CsTlI2 (R3m)

CsTlI2 was modelled from RbTlI2 (R3m) by replacing Rb by Cs.

r2SCAN: meta-GGA DFT (our DFT code), gave the structure
HSE06: hybrid DFT (VASP), at the r2SCAN geometry
PBEsol: plane-wave DFT (our DFT code), relaxed for itself

Computing times, on virtual CPUs of a shared AMD EPYC server
Method | k-points | One run
r2SCAN (our DFT code) | 7×7×7 | 62 s on 1 CPU
PBEsol (our DFT code) | 7×7×7 | 36 s on 1 CPU
r2SCAN+SOC (our DFT code) | 7×7×7 | 3 min on 2 CPUs
TASK (VASP) | 7×7×7 | not given
HSE06 (VASP) | 4×4×4 | not given
DD-r2SCANH (our DFT code) | 4×4×4 | 59 s on 2 CPUs
HSE06+BSE (VASP) | 7×7×7 | not given
One run is the wall time to compute the 4-atom cell from scratch, at fixed geometry with those k-points, plus any analysis of its bands, orbitals and charges, which differs between methods. One run of DD-r2SCANH (our DFT code) leaves out the run for its permittivity. The time of a method with +BSE in its name includes its semilocal bands and screening, but not the run whose gap it borrows.

Spin-orbit coupling is left out of the properties listed below, though the crystal holds I and Tl. The formation energy's elemental references include the I2 molecule.

The crystal is trigonal (R3m). Its primitive cell in JSON:
{"lattice_angstrom": [[-2.5649, 4.4425, 0.0], [2.5649, 4.4425, 0.0], [-2.5649, -1.4808, -8.9013]], "species": ["Cs", "I", "I", "Tl"], "fractional": [[0.9998, 0.0003, 0.0005], [0.4247, 0.1506, 0.7259], [0.2405, 0.519, 0.2785], [0.8321, 0.3358, 0.5038]]}

Cs has 6 I at 3.84 to 3.86 Å; Tl has 6 I at 3.56 to 3.58 Å.

Band gap (eV): r2SCAN gives 3.39, HSE06 gives 3.76, PBEsol gives 2.78
Formation energy (eV/atom): r2SCAN gives −1.362, PBEsol gives −1.201
Volume per atom (Å³): r2SCAN gives 50.71, PBEsol gives 47.48
Mean static permittivity: r2SCAN gives 9.4, PBEsol gives 9.8
Bulk modulus (GPa): PBEsol gives 13
Harmonic-mean electron mass (m_e): r2SCAN gives 0.409, PBEsol gives 0.371

In r2SCAN the gap is direct; the valence edge is mainly I p; the conduction edge is mainly Tl p. TASK in the program VASP disagrees on the harmonic-mean electron mass, giving 0.545 m_e. The hybrid DD-r2SCANH in our DFT code disagrees on the band gap, giving 4.82 eV. Excitons were added by the Bethe-Salpeter equation (HSE06+BSE, in VASP), on r2SCAN bands moved rigidly to the gap of HSE06. In tests, such excitons' binding energies lay 10 to 90% above those of published calculations. The ions are held still. In a polar crystal their screening weakens the real binding, at times severalfold if it is well under 1 eV. The equation's k-mesh and limited bands can put its refractive index 5% off, or 10% near the absorption edge. HSE06's gap is often 1 to 3 eV too narrow in a wide-gap crystal, and about 1 eV in a thin film, which puts the excitons too low by as much, and an index up to 15% too high. In HSE06+BSE, the lowest direct exciton's binding energy is 0.43 eV, the lowest bright exciton's energy is 3.34 eV and the mean refractive index at 589 nm is 2.24. The binding energy counts from the smallest direct gap, and that exciton is bright.

At 0 K, r2SCAN finds no imaginary vibration at the zone centre.